Crystal record: MgMnW2O8 (P2)

MgMnW2O8 was modelled from MgWO4 (P2/c) by making a 1 + 1 superlattice of Mg and Mn (001) planes.

How was it computed?
Our DFT code relaxed the cell in HSE06, with our DFT code's soft PAW datasets, plane waves to 420 eV, Gaussian smearing of 0.02 eV. That geometry also served for PBEsol+U (VASP; U = 4.5 eV on Mn d). A copy was also relaxed with r2SCAN (our DFT code).

Computing times, on virtual CPUs of a shared AMD EPYC server
Method | k-points | One run
HSE06 (our DFT code) | 6×6×5 | 2.1 min on 6 CPUs
r2SCAN (our DFT code) | 6×6×5 | 3.3 min on 1 CPU
PBEsol+U (VASP) | 6×6×5 | not given
r2SCAN+rVV10 (our DFT code) | 6×6×5 | 2.2 min on 1 CPU
mTASK (VASP) | 6×6×5 | not given
HISS (our DFT code) | 3×3×3 | 2.1 min on 1 CPU
PBEsol+DMFT (w2dynamics) | 8×8×6 | not given
One run is the wall time to compute the 12-atom cell from scratch, at fixed geometry with those k-points, plus any analysis of its bands, orbitals and charges, which differs between methods. Semilocal runs correct the energies, forces and stresses of HISS (our DFT code) for a coarse k-mesh, and a single run's time leaves them out. DMFT's k-points and times are for primitive cells, which can have fewer atoms, and one run covers its bands and all the iterations of its loop.

Spin-orbit coupling is left out of the properties listed below, though the crystal holds W. The formation energy's elemental references include antiferromagnetic fcc Mn. Bulk MgMnW2O8 (1 + 1 superlattice) was computed with parallel spins. At its relaxed geometry under PBEsol, the lower of two antiparallel starts ends about 25 meV per magnetic atom lower, so the moment, gap and stability given are not the ground state's.

What does the calculation predict?
Property | Method and value
Band gap (eV) | HSE06 gives 3.24, r2SCAN gives 1.62, PBEsol+U gives 2.44
Formation energy (eV/atom) | HSE06 gives −2.305, r2SCAN gives −2.480
Spin moment per atom (μB) | HSE06 gives 0.42, r2SCAN gives 0.42, PBEsol+U gives 0.42
Volume per atom (Å³) | HSE06 gives 11.26, r2SCAN gives 11.17

Dynamical mean-field theory (PBEsol+DMFT in w2dynamics; U = 6.8 eV and J = 0.76 eV on Mn d; a static U of 8 eV on O p) describes the paramagnet at 600 K. Such results depend on U and J, and a gap is typically 0.6 eV off. The paramagnet is an insulator, whose states are 54% Mn d just below the gap and 0% just above. It has a gap of about 2.5 eV and unscreened d moments of up to 4.8 μB.

What is known of its stability?
At 0 K, PBEsol in our DFT code finds no imaginary vibration at the zone centre.

Where are the atoms?
The crystal is monoclinic (P2). Its primitive cell in fractional coordinates:
a, b, c = 4.758, 4.953, 5.736 Å; α, β, γ = 90°, 90°, 90.93°
O 0.7534 0.8906 0.8757
O 0.2467 0.0977 0.1296
O 0.2466 0.6094 0.8757
O 0.7533 0.4023 0.1296
O 0.7081 0.4397 0.6038
O 0.2852 0.5595 0.3934
O 0.2919 0.0603 0.6038
O 0.7148 0.9405 0.3934
Mn 0 0.25 0.8204
Mg 0 0.75 0.1763
W 0.5 0.25 0.3189
W 0.5 0.75 0.6794